Relaxed structures: Al

The outermost plane of Al on both faces of a (111) film of Al was replaced by Ti, In or Sb. The film has 5 atoms in its cell. They relaxed, at the in-plane lattice that an earlier step gave it.

A (111) film of Al, about 12 Å thick, with Ti for the outermost Al, spin-polarized, relaxed in PBE (Quantum ESPRESSO):
5
Lattice="2.8582 0 0 -1.4291 2.4753 0 0 0 22.4342" pbc="T T F"
Ti 0 1.65 6.686
Al 1.429 0.825 8.924
Al 0 0 11.217
Al 0 1.65 13.51
Ti 1.429 0.825 15.749

A (111) film of Al, about 12 Å thick, with In for the outermost Al, relaxed in PBE (Quantum ESPRESSO):
5
Lattice="2.8582 0 0 -1.4291 2.4753 0 0 0 22.4342" pbc="T T F"
In 0 1.65 6.139
Al 1.429 0.825 8.882
Al 0 0 11.217
Al 0 1.65 13.552
In 1.429 0.825 16.295
